Relaxed structures: In2Al2NP3

One point defect at a time was put into In2Al2NP3: Al vacancy; In-on-Al antisite; N-on-P antisite (site 1 of 2). The perfect cell has 32 atoms. Its lattice was held, and the atoms relaxed.

In2Al2NP3 (Pmm2), relaxed in r2SCAN+rVV10:
{"group": "Pmm2", "cell": {"a": 3.878, "b": 7.657, "c": 5.335}, "sites": [["Al", "2h", 0.5, 0.2116, 0.5252], ["In", "1a", 0, 0, 0.9393], ["In", "1b", 0, 0.5, 0.0203], ["N", "1c", 0.5, 0, 0.7143], ["P", "1d", 0.5, 0.5, 0.7233], ["P", "2g", 0, 0.2302, 0.2763]]}

A neutral Al vacancy in In2Al2NP3 (Pmm2), 32-atom cell, spin-polarized, relaxed in r2SCAN:
31
Lattice="0 7.6715 5.3545 0 -7.6715 5.3545 7.7748 0 5.3545" pbc="T T T"
Al 1.944 -1.648 2.777
Al 1.944 1.499 2.814
N 1.944 -0.087 3.835
P 1.944 3.606 3.922
In 3.89 -0.104 5.061
In 3.955 3.852 5.411
In 0.032 -3.801 5.511
In 3.856 -3.801 5.511
P 7.753 -1.741 6.786
P 3.9 1.759 6.783
P 3.895 -5.919 6.852
P 7.767 1.752 6.852
P 0.169 -1.788 6.956
P 3.719 -1.788 6.956
Al 5.776 -1.609 8.128
Al 1.944 1.732 8.116
Al 5.822 1.606 8.165
P 5.893 -3.825 9.195
N 5.818 -0.011 9.17
P 5.769 3.846 9.195
P 1.944 3.887 9.216
N 1.944 0.41 9.38
In 0.063 0.022 10.312
In 3.825 0.022 10.312
In 7.772 -0.104 10.415
In 7.708 3.852 10.766
P 3.909 -1.741 12.14
P 7.763 1.759 12.137
Al 5.886 -1.609 13.483
Al 5.84 1.606 13.519
N 5.844 -0.011 14.524

A neutral Al vacancy in In2Al2NP3 (Pmm2), 32-atom cell, spin-polarized, relaxed in PBEsol (doubtful):
31
Lattice="0 7.6624 5.322 0 -7.6624 5.322 7.7576 0 5.322" pbc="T T T"
Al 1.939 -1.619 2.762
Al 1.939 1.563 2.845
N 1.939 -0.06 3.836
In 3.886 -0.138 5.035
In 0.038 3.824 5.324
In 3.84 3.824 5.324
In 0.019 -3.774 5.506
In 3.86 -3.774 5.506
P 7.719 -1.764 6.742
P 3.887 1.745 6.735
P 3.887 -5.915 6.819
P 7.749 1.747 6.819
P 0.297 -1.787 6.989
P 3.582 -1.787 6.989
Al 5.724 -1.621 8.079
Al 5.804 1.592 8.127
Al 1.939 1.702 8.084
P 1.939 -3.826 8.962
P 5.864 -3.829 9.142
N 5.797 -0.029 9.13
P 5.772 3.834 9.142
P 1.939 3.89 9.156
N 1.939 0.366 9.319
In 0.079 0.006 10.253
In 3.8 0.006 10.253
In 7.751 -0.138 10.357
P 3.917 -1.764 12.064
P 7.75 1.745 12.057
Al 5.912 -1.621 13.401
Al 5.832 1.591 13.449
N 5.84 -0.029 14.452

A neutral Al vacancy in In2Al2NP3 (Pmm2), 32-atom cell, spin-polarized, relaxed in r2SCAN+rVV10:
31
Lattice="0 7.6573 5.3353 0 -7.6573 5.3353 7.7561 0 5.3353" pbc="T T T"
Al 1.939 -1.639 2.768
Al 1.939 1.513 2.81
N 1.939 -0.079 3.827
In 0.001 -0.11 5.045
In 3.877 -0.11 5.045
In 3.923 3.843 5.378
In 0.03 -3.789 5.502
In 3.848 -3.789 5.502
P 3.887 -5.914 6.825
P 7.731 -1.742 6.761
P 7.747 1.743 6.825
P 3.891 1.756 6.756
P 0.197 -1.785 6.958
P 3.681 -1.785 6.958
Al 5.757 -1.613 8.103
Al 5.809 1.601 8.14
Al 1.939 1.725 8.087
N 5.808 -0.017 9.143
P 1.939 -3.995 9.18
P 5.88 -3.821 9.165
P 5.754 3.836 9.165
P 1.939 3.883 9.184
N 1.939 0.394 9.337
In 0.064 0.013 10.268
In 3.814 0.013 10.268
In 7.711 3.843 10.713
P 3.903 -1.742 12.097
P 7.744 1.756 12.091
Al 5.877 -1.613 13.438
Al 5.825 1.601 13.475
N 5.826 -0.017 14.478

A neutral In-on-Al antisite in In2Al2NP3 (Pmm2), 32-atom cell, relaxed in r2SCAN:
32
Lattice="0 7.6715 5.3545 0 -7.6715 5.3545 7.7748 0 5.3545" pbc="T T T"
P 0.018 -1.758 1.472
Al 1.944 -1.629 2.809
Al 1.944 1.588 2.806
N 1.944 -0.018 3.823
P 1.944 3.683 3.982
In 3.889 0.028 5.012
In 3.912 -3.865 5.431
In 3.925 3.824 5.498
P 4.029 -1.775 6.739
P 3.869 5.914 6.826
P 3.892 -5.895 6.851
P 0.001 1.754 6.852
P 3.886 1.754 6.852
P 7.77 1.777 6.851
In 1.944 -1.735 8.11
Al 5.869 -1.609 8.172
Al 5.83 1.623 8.163
Al 1.944 1.682 8.189
P 5.814 -3.836 9.206
N 5.83 0.011 9.176
P 5.848 3.835 9.206
P 1.944 3.868 9.241
N 1.944 0.147 9.278
In 0.005 0.032 10.399
In 3.882 0.032 10.399
In 7.774 0.028 10.366
In 7.75 -3.865 10.785
In 7.737 3.824 10.852
P 7.634 -1.775 12.093
Al 5.793 -1.609 13.527
Al 5.833 1.623 13.518
N 5.833 0.011 14.531

A neutral In-on-Al antisite in In2Al2NP3 (Pmm2), 32-atom cell, relaxed in PBEsol:
32
Lattice="0 7.6624 5.322 0 -7.6624 5.322 7.7576 0 5.322" pbc="T T T"
P 0.016 -1.751 1.461
Al 1.939 -1.627 2.796
Al 1.939 1.589 2.794
N 1.939 -0.016 3.811
P 1.939 3.685 3.958
In -0.001 0.028 4.976
In 3.879 0.028 4.976
In 3.905 -3.861 5.394
In 3.918 3.821 5.467
P 4.02 -1.773 6.694
P 3.883 -5.888 6.807
P 0.001 1.748 6.807
P 3.878 1.748 6.807
P 7.753 1.774 6.807
P 3.863 5.911 6.783
In 1.939 -1.733 8.057
Al 5.855 -1.606 8.13
Al 5.816 1.621 8.118
Al 1.939 1.675 8.14
P 5.798 -3.831 9.141
N 5.814 0.012 9.134
P 5.838 3.832 9.141
N 1.939 0.136 9.225
P 1.939 3.86 9.178
In 0.005 0.033 10.331
In 3.874 0.033 10.331
In 7.731 -3.861 10.716
In 7.718 3.821 10.789
P 7.616 -1.773 12.016
Al 5.82 1.621 13.44
Al 5.781 -1.606 13.452
N 5.822 0.012 14.456

A neutral In-on-Al antisite in In2Al2NP3 (Pmm2), 32-atom cell, relaxed in r2SCAN+rVV10:
32
Lattice="0 7.6573 5.3353 0 -7.6573 5.3353 7.7561 0 5.3353" pbc="T T T"
P 0.018 -1.753 1.466
Al 1.939 -1.626 2.801
Al 1.939 1.585 2.796
N 1.939 -0.017 3.812
P 1.939 3.676 3.967
In 0 0.029 4.99
In 3.878 0.029 4.99
In 3.903 -3.858 5.413
In 3.917 3.818 5.48
P 4.019 -1.77 6.714
P 3.883 -5.886 6.825
P 0.001 1.749 6.827
P 3.877 1.749 6.827
P 7.751 1.771 6.825
P 3.86 5.904 6.801
In 1.939 -1.732 8.083
Al 5.855 -1.607 8.146
Al 5.816 1.621 8.136
Al 1.939 1.679 8.16
N 5.816 0.011 9.147
P 5.8 -3.829 9.169
N 1.939 0.146 9.247
P 5.834 3.829 9.169
P 1.939 3.861 9.206
In 0.004 0.031 10.357
In 3.874 0.031 10.357
In 7.732 -3.858 10.748
In 7.717 3.818 10.815
P 7.615 -1.77 12.05
Al 5.779 -1.607 13.481
Al 5.819 1.621 13.471
N 5.819 0.011 14.482

A neutral N-on-P antisite (site 1 of 2) in In2Al2NP3 (Pmm2), 32-atom cell, relaxed in r2SCAN:
32
Lattice="0 7.6715 5.3545 0 -7.6715 5.3545 7.7748 0 5.3545" pbc="T T T"
P 0 -1.76 1.477
P 0 1.838 1.485
Al 1.978 -1.643 2.816
Al 1.924 1.598 2.845
N 1.932 -0.044 3.862
In 3.954 -0.054 5.001
In 0 -0.158 5.189
In 3.916 -3.826 5.435
In 0 3.836 5.428
In 3.858 3.846 5.435
In 0 -3.594 5.682
P 3.881 -5.916 6.828
P 3.79 -1.774 6.843
P 0 1.753 6.813
P 3.894 1.756 6.828
N 0 -1.713 6.934
Al 1.65 -1.613 7.979
Al 5.796 -1.643 8.171
Al 1.923 1.626 8.164
Al 5.851 1.598 8.2
N 1.855 -0.037 9.102
P 1.92 -3.813 9.172
N 5.843 -0.044 9.217
P 5.855 3.858 9.172
P 5.889 -3.808 9.306
P 1.886 3.864 9.306
In 3.821 -0.054 10.355
In 0 0.045 10.403
P 3.985 -1.774 12.197
Al 6.125 -1.613 13.333
Al 5.852 1.626 13.518
N 5.92 -0.037 14.456

A neutral N-on-P antisite (site 1 of 2) in In2Al2NP3 (Pmm2), 32-atom cell, relaxed in PBEsol:
32
Lattice="0 7.6624 5.322 0 -7.6624 5.322 7.7576 0 5.322" pbc="T T T"
P 0 -1.757 1.466
P 0 1.839 1.474
Al 1.974 -1.644 2.804
Al 1.92 1.593 2.834
N 1.925 -0.046 3.853
In 3.947 -0.057 4.963
In 0 -0.157 5.156
In 3.908 -3.821 5.403
In 0 3.834 5.386
In 3.85 3.841 5.403
In 0 -3.585 5.651
P 3.87 -5.913 6.782
P 3.782 -1.769 6.803
P 3.888 1.749 6.782
P 0 1.756 6.769
N 0 -1.708 6.88
Al 1.646 -1.609 7.928
Al 5.783 -1.644 8.126
Al 1.921 1.628 8.12
Al 5.838 1.593 8.156
P 1.92 -3.806 9.104
N 1.853 -0.039 9.055
P 5.837 3.856 9.104
P 5.88 -3.806 9.247
N 5.832 -0.046 9.175
P 1.878 3.856 9.247
In 3.811 -0.057 10.285
In 0 0.048 10.338
P 3.976 -1.769 12.125
Al 6.112 -1.609 13.25
Al 5.837 1.628 13.442
N 5.904 -0.039 14.377

A neutral N-on-P antisite (site 1 of 2) in In2Al2NP3 (Pmm2), 32-atom cell, relaxed in r2SCAN+rVV10:
32
Lattice="0 7.6573 5.3353 0 -7.6573 5.3353 7.7561 0 5.3353" pbc="T T T"
P 0 -1.755 1.472
P 0 1.835 1.48
Al 1.974 -1.642 2.808
Al 1.919 1.595 2.838
N 1.927 -0.045 3.853
In 3.947 -0.055 4.978
In 0 -0.161 5.167
In 3.908 -3.819 5.417
In 0 3.829 5.409
In 3.848 3.838 5.417
In 0 -3.585 5.666
P 3.871 -5.907 6.803
P 3.781 -1.769 6.819
P 0 1.749 6.786
P 3.885 1.751 6.803
N 0 -1.707 6.906
Al 1.647 -1.61 7.949
Al 5.782 -1.642 8.143
Al 1.918 1.626 8.136
Al 5.837 1.595 8.173
P 1.916 -3.804 9.135
N 1.851 -0.037 9.071
P 5.84 3.853 9.135
N 5.83 -0.045 9.189
P 5.877 -3.802 9.272
P 1.88 3.855 9.272
In 3.809 -0.055 10.314
In 0 0.046 10.364
P 3.975 -1.769 12.154
Al 6.11 -1.61 13.285
Al 5.838 1.626 13.471
N 5.905 -0.037 14.406
